Relaxed structures: CaZn2P2

In CaZn2P2, a fraction x of the Ca atoms was replaced by Sr. Every composition used one cell of 10 atoms with 2 of these sites, and the atoms and the lattice relaxed.

CaZn2P2 (C2/m), relaxed in r2SCAN:
{"group": "C2/m", "cell": {"a": 6.95, "b": 4.013, "c": 6.813, "beta": 90.0}, "sites": [["Ca", "2a", 0, 0, 0], ["P", "4i", "1/6", 0.5, 0.2635], ["Zn", "4i", 0.1667, 0.5, 0.6332]]}

CaZn2P2 (C2/m), relaxed in PBEsol:
{"group": "C2/m", "cell": {"a": 6.899, "b": 3.984, "c": 6.728, "beta": 90.0}, "sites": [["Ca", "2a", 0, 0, 0], ["P", "4i", 0.1667, 0.5, 0.2615], ["Zn", "4i", 0.1667, 0.5, 0.6333]]}

SrCaZn4P4 (C2/m), relaxed in PBEsol:
{"group": "C2/m", "cell": {"a": 15.415, "b": 4.017, "c": 6.951, "beta": 116.77}, "sites": [["Ca", "2d", 0, 0.5, 0.5], ["P", "4i", 0.1341, 0, 0.797], ["P", "4i", 0.1341, 0.5, 0.3048], ["Sr", "2a", 0, 0, 0], ["Zn", "4i", 0.1838, 0.5, 0.0177], ["Zn", "4i", 0.1848, 0, 0.5174]]}

SrZn2P2 (C2/m), relaxed in r2SCAN:
{"group": "C2/m", "cell": {"a": 7.064, "b": 4.079, "c": 7.105, "beta": 90.0}, "sites": [["P", "4i", 0.1667, 0.5, 0.2758], ["Sr", "2a", 0, 0, 0], ["Zn", "4i", 0.1667, 0.5, 0.6293]]}

SrZn2P2 (C2/m), relaxed in PBEsol:
{"group": "C2/m", "cell": {"a": 7.005, "b": 4.046, "c": 7.015, "beta": 90.01}, "sites": [["P", "4i", 0.1667, 0.5, 0.274], ["Sr", "2a", 0, 0, 0], ["Zn", "4i", 0.1667, 0.5, 0.6299]]}
